Computed properties of MgPb2Hg3S6 (P4/mmm)

MgPb2Hg3S6 was modelled from MgPb2Cd3Te6 (P4/mmm; itself made from PbCdTe2 by substitution) by replacing Te by S, then replacing Cd by Hg.

Method
We optimised the atoms and lattice with plane-wave PBE in GPAW, keeping the symmetry. For comparison we relaxed it with the machine-learned potential PET-OMAD-S.

Computing times, on virtual CPUs of a shared server
Method | k-points | One run
PBE (GPAW) | 8×8×2 | 1.9 min on 8 CPUs
LAK (VASP) | 8×8×2 | not given
HSE06 (VASP) | 5×5×1 | not given
PET-OMAD-S | n/a | under 1 s on 1 CPU
One run is the wall time to compute the 12-atom cell from scratch, at fixed geometry with those k-points, plus any analysis of its bands, orbitals and charges, which differs between methods.

A machine-learned potential finds that this structure, once disturbed, distorts and gains at least 57 meV per atom. The density of states is a broadened average over interpolated bands, and can be 20% or more from the value at the Fermi level itself. The orbitals' densities at the program's own Fermi level add up to more than the PBE density of states. Two such values in three are over 10% too low, and some by half. The formation energy's elemental references include the S8 molecule.

Structure
The crystal is tetragonal (P4/mmm). Its primitive cell in JSON:
{"lattice_angstrom": [[0.0, -2.8595, 2.8595], [0.0, 2.8595, 2.8595], [-16.8975, 0.0, 0.0]], "species": ["Mg", "Hg", "Hg", "Hg", "S", "S", "S", "S", "S", "S", "Pb", "Pb"], "fractional": [[0.5, 0.5, 0.0], [0.0, 0.0, 0.842], [0.0, 0.0, 0.158], [0.0, 0.0, 0.5], [0.0, 0.0, 0.0], [0.5, 0.5, 0.8485], [0.0, 0.0, 0.3221], [0.5, 0.5, 0.1515], [0.0, 0.0, 0.6779], [0.5, 0.5, 0.5], [0.5, 0.5, 0.3256], [0.5, 0.5, 0.6744]]}

Stability
At 0 K, PET-OMAD-S finds it unstable, with imaginary vibration in a supercell of 48 atoms (down to 127i cm⁻¹).

Properties
Property | PBE | PET-OMAD-S
Formation energy (eV/atom) | −0.383 | −0.419
Volume per atom (Å³) | 23.03 | 21.80
Bulk modulus (GPa) | n/a | 63
Density of states within 0.4 eV of E_F (states/eV per atom) | 0.22 | n/a

It has no band gap in PBE. Local-orbital vdW-DF-C09 in the program SIESTA disagrees on the formation energy, giving −0.670 eV/atom.